Ti3MoC2As2 (P3m1)

This crystal was derived from Ti3TaC2As2 (P3m1) by replacing Ta by Mo.

Method
Structure relaxed by r2SCAN in our DFT code. Also run on that structure: RPA@r2SCAN (VASP). Relaxed separately: PBEsol (our DFT code).

Computing times, on virtual CPUs of a shared AMD EPYC server
Method | k-points | One run
r2SCAN (our DFT code) | 13×13×3 | 61 s on 1 CPU
PBEsol (our DFT code) | 13×13×3 | 39 s on 1 CPU
rSCAN (GPAW) | 13×13×3 | not given
TM (VASP) | 13×13×3 | not given
HSE06 (our DFT code) | 11×11×3 | 57 s on 6 CPUs
HSEsol+SOC (our DFT code) | 11×11×3 | 3.2 min on 16 CPUs
RPA@r2SCAN (VASP) | n/a | not given
One run is the wall time to compute the 8-atom cell from scratch, at fixed geometry with those k-points, plus any analysis of its bands, orbitals and charges, which differs between methods. The RPA's time for a cell covers about twenty starts of its program, on the primitive cell and several k-meshes, which count as one run.

The formation energy's elemental references include diamond-cubic C. The RPA's numerical error is about 5 meV per atom in a crystal with a clear gap and 15 in one without, or at times three times that, so it doesn't resolve smaller differences. The density of states is a broadened average over interpolated bands, and can be 20% or more from the value at the Fermi level itself. A review of the runs doubts the density of states from PBEsol (our DFT code), as the average over energy may be far from the value at the Fermi level itself, and can even change the other way.

Structure
data_Ti3MoC2As2
_symmetry_space_group_name_H-M 'P3m1'
_symmetry_Int_Tables_number 156
_cell_length_a 3.215
_cell_length_b 3.215
_cell_length_c 11.782
_cell_angle_alpha 90
_cell_angle_beta 90
_cell_angle_gamma 120
loop_
_atom_site_label
_atom_site_fract_x
_atom_site_fract_y
_atom_site_fract_z
C1 0.6667 0.3333 0.4023
C2 0.6667 0.3333 0.9065
Ti1 0 0 0.9984
Ti2 0 0 0.3062
Ti3 0.3333 0.6667 0.4985
As1 0 0 0.6561
As2 0.3333 0.6667 0.1527
Mo1 0.3333 0.6667 0.8105

Properties
Property | r2SCAN | PBEsol | RPA@r2SCAN
Formation energy (eV/atom) | −0.887 | −0.847 | −0.801
Volume per atom (Å³) | 13.18 | 12.87 | n/a
Bulk modulus (GPa) | n/a | 202 | n/a
Density of states at E_F (states/eV per atom) | 0.23 | 0.24 | n/a
Shear modulus (GPa) | n/a | 131 | n/a

It has no band gap in r2SCAN, and the states at the Fermi level are mainly Ti d. It has none in HSE06 or HSEsol+SOC either.

Stability
At 0 K, r2SCAN finds no imaginary vibration in a supercell of 400 atoms.